Relaxed structures: YPd2Ga

Films of YPd2Ga were cut with (001), (100) or (110) faces. Each has the bulk's composition, and bare surfaces. The in-plane lattice was held at the bulk's, and all atoms relaxed.

YPd2Ga (Pnma), relaxed in r2SCAN:
{"group": "Pnma", "cell": {"a": 7.399, "b": 7.067, "c": 5.571}, "sites": [["Ga", "4c", 0.1166, 0.25, 0.644], ["Pd", "8d", 0.1812, 0.5517, 0.4097], ["Y", "4c", 0.0316, 0.75, 0.8557]]}

YPd2Ga (Pnma), relaxed in PBEsol:
{"group": "Pnma", "cell": {"a": 7.293, "b": 7.059, "c": 5.516}, "sites": [["Ga", "4c", 0.1154, 0.25, 0.6418], ["Pd", "8d", 0.1821, 0.5518, 0.4101], ["Y", "4c", 0.0301, 0.75, 0.8584]]}

The (001) surface of YPd2Ga (Pnma), 8.3 Å film, relaxed in r2SCAN:
24
Lattice="7.4028 0 0 0 7.0656 0 0 0 20.0805" pbc="T T F"
Ga 4.455 1.766 6.372
Y 0.311 5.299 6.754
Pd 2.352 0.389 6.922
Pd 2.352 3.144 6.922
Pd 5.146 3.861 7.672
Pd 5.146 6.737 7.672
Y 7.258 1.766 7.993
Ga 3.023 5.299 7.957
Y 3.53 1.766 9.191
Ga 6.463 5.299 9.336
Pd 1.345 3.929 9.508
Pd 1.345 6.669 9.508
Pd 6.058 0.396 10.573
Pd 6.058 3.136 10.573
Ga 0.939 1.766 10.744
Y 3.873 5.299 10.89
Ga 4.38 1.766 12.123
Y 0.144 5.299 12.087
Pd 2.257 0.328 12.408
Pd 2.257 3.204 12.408
Pd 5.05 3.922 13.159
Pd 5.05 6.676 13.159
Y 7.092 1.766 13.327
Ga 2.947 5.299 13.708

The (001) surface of YPd2Ga (Pnma), 8.3 Å film, relaxed in PBEsol:
24
Lattice="7.2928 0 0 0 7.0591 0 0 0 20.0805" pbc="T T F"
Ga 4.393 1.765 6.408
Y 0.288 5.294 6.789
Pd 2.312 0.397 6.96
Pd 2.312 3.132 6.96
Pd 5.075 3.854 7.722
Pd 5.075 6.735 7.722
Y 7.159 1.765 7.997
Ga 2.984 5.294 7.954
Y 3.496 1.765 9.219
Ga 6.376 5.294 9.363
Pd 1.323 3.929 9.508
Pd 1.323 6.66 9.508
Pd 5.97 0.399 10.572
Pd 5.97 3.13 10.572
Ga 0.917 1.765 10.717
Y 3.796 5.294 10.861
Ga 4.309 1.765 12.127
Y 0.134 5.294 12.084
Pd 2.218 0.324 12.359
Pd 2.218 3.206 12.359
Pd 4.981 3.927 13.12
Pd 4.981 6.662 13.12
Y 7.005 1.765 13.292
Ga 2.9 5.294 13.672

The (100) surface of YPd2Ga (Pnma), 10.9 Å film, relaxed in r2SCAN:
24
Lattice="7.0656 0 0 0 5.5698 0 0 0 22.9495" pbc="T T F"
Pd 0.365 4.83 6.598
Pd 3.168 4.83 6.598
Ga 5.299 0.675 6.786
Y 1.766 1.938 7.447
Y 5.299 3.552 8.082
Ga 1.766 4.752 8.648
Pd 3.893 0.593 9.047
Pd 6.705 0.593 9.047
Pd 0.368 3.29 10.145
Pd 3.165 3.29 10.145
Ga 5.299 1.952 10.625
Y 1.766 0.821 11.218
Y 5.299 4.749 11.732
Ga 1.766 3.617 12.324
Pd 3.9 2.28 12.805
Pd 6.698 2.28 12.805
Pd 0.36 4.976 13.902
Pd 3.172 4.976 13.902
Ga 5.299 0.818 14.301
Y 1.766 2.018 14.867
Y 5.299 3.632 15.503
Ga 1.766 4.895 16.163
Pd 3.898 0.74 16.351
Pd 6.701 0.74 16.351

The (100) surface of YPd2Ga (Pnma), 10.9 Å film, relaxed in PBEsol:
24
Lattice="7.0591 0 0 0 5.5156 0 0 0 22.9495" pbc="T T F"
Pd 0.373 4.775 6.675
Pd 3.157 4.775 6.675
Ga 5.294 0.649 6.844
Y 1.765 1.95 7.529
Y 5.294 3.498 8.12
Ga 1.765 4.733 8.712
Pd 3.896 0.57 9.098
Pd 6.693 0.57 9.098
Pd 0.369 3.238 10.146
Pd 3.161 3.238 10.146
Ga 5.294 1.947 10.652
Y 1.765 0.799 11.253
Y 5.294 4.717 11.697
Ga 1.765 3.568 12.297
Pd 3.899 2.278 12.803
Pd 6.69 2.278 12.803
Pd 0.367 4.945 13.851
Pd 3.163 4.945 13.851
Ga 5.294 0.782 14.237
Y 1.765 2.017 14.83
Y 5.294 3.566 15.42
Ga 1.765 4.867 16.106
Pd 3.902 0.74 16.274
Pd 6.687 0.74 16.274

The (110) surface of YPd2Ga (Pnma), 7.6 Å film, relaxed in r2SCAN:
24
Lattice="10.2332 0 0 0 5.5698 0 0 0 19.286" pbc="T T F"
Ga 7.03 0.768 6.598
Pd 8.936 2.298 6.649
Pd 4.531 0.423 7.078
Y 1.63 0.82 7.161
Y 6.121 3.547 7.254
Pd 3.135 3.57 7.351
Ga 0.646 3.599 7.563
Pd 8.795 5.015 7.699
Ga 4.246 1.981 9.034
Pd 6.34 0.385 9.163
Y 8.97 1.981 9.382
Pd 1.701 2.258 9.617
Pd 0.607 5.043 9.669
Y 3.571 4.766 9.904
Pd 6.201 3.17 10.123
Ga 8.295 4.766 10.252
Pd 3.746 2.23 11.587
Ga 1.662 0.814 11.723
Pd 9.406 0.785 11.935
Y 6.42 0.762 12.032
Y 0.678 3.605 12.125
Pd 8.01 3.208 12.208
Pd 3.605 5.083 12.637
Ga 5.511 3.553 12.688

The (110) surface of YPd2Ga (Pnma), 7.6 Å film, relaxed in PBEsol:
24
Lattice="10.1497 0 0 0 5.5156 0 0 0 19.286" pbc="T T F"
Ga 6.939 0.742 6.573
Pd 8.837 2.27 6.687
Pd 4.472 0.413 7.095
Y 1.605 0.807 7.177
Y 6.078 3.497 7.29
Pd 3.105 3.523 7.356
Ga 0.629 3.561 7.572
Pd 8.723 4.988 7.697
Ga 4.205 1.965 9.047
Pd 6.29 0.394 9.149
Y 8.893 1.971 9.399
Pd 1.68 2.253 9.619
Pd 0.609 5.011 9.667
Y 3.546 4.729 9.887
Pd 6.149 3.151 10.137
Ga 8.234 4.722 10.239
Pd 3.716 2.23 11.589
Ga 1.66 0.804 11.714
Pd 9.334 0.765 11.93
Y 6.361 0.739 11.996
Y 0.684 3.565 12.109
Pd 7.967 3.171 12.191
Pd 3.601 5.028 12.599
Ga 5.5 3.5 12.713
